Tetragonal ZrAu4Zn3 from first principles

ZrAu4Zn3 was derived from TiAu4Zn3 (P4/mmm) by replacing Ti by Zr.

How was it computed?
r2SCAN: meta-GGA DFT (our DFT code), gave the structure
PBEsol: plane-wave DFT (our DFT code), relaxed for itself
PET-OMAD-S: machine-learned potential, relaxed for itself

Computing times, on virtual CPUs of a shared AMD EPYC server
Method | k-points | One run
r2SCAN (our DFT code) | 8×8×6 | 55 s on 1 CPU
r2SCAN (VASP) | 8×8×6 | not given
PBEsol (our DFT code) | 8×8×6 | 46 s on 1 CPU
r2SCAN+SOC (our DFT code) | 8×8×6 | 71 s on 2 CPUs
HSE06 (our DFT code) | 7×7×5 | 46 s on 6 CPUs
PET-OMAD-S | n/a | under 1 s on 1 CPU
One run is the wall time to compute the 8-atom cell from scratch, at fixed geometry with those k-points, plus any analysis of its bands, orbitals and charges, which differs between methods.

The density of states is a broadened average over interpolated bands, and can be 20% or more from the value at the Fermi level itself.

Where are the atoms?
The crystal is tetragonal (P4/mmm). Its primitive cell in POSCAR format:
ZrAu4Zn3
1.0
4.4272 0 0
0 4.4272 0
0 0 6.8696
Zr Zn Au
1 3 4
Direct
0 0 0
0 0 0.5
0.5 0.5 0
0.5 0.5 0.5
0 0.5 0.2663
0 0.5 0.7337
0.5 0 0.2663
0.5 0 0.7337

What does the calculation predict?
Property | r2SCAN | PBEsol | PET-OMAD-S
Formation energy (eV/atom) | −0.325 | −0.322 | −0.319
Volume per atom (Å³) | 16.83 | 16.46 | 16.45
Bulk modulus (GPa) | n/a | 140 | 130
Density of states at E_F (states/eV per atom) | 0.47 | 0.49 | n/a
Shear modulus (GPa) | n/a | 26 | 24
Debye temperature from elasticity (K) | n/a | 184 | 175
Highest phonon at Γ (cm⁻¹) | n/a | 184 | 180

It has no band gap in r2SCAN. It has none in HSE06 either.

What is known of its stability?
At 0 K, PET-OMAD-S finds it unstable, with imaginary vibration in a supercell of 64 atoms (down to 28i cm⁻¹).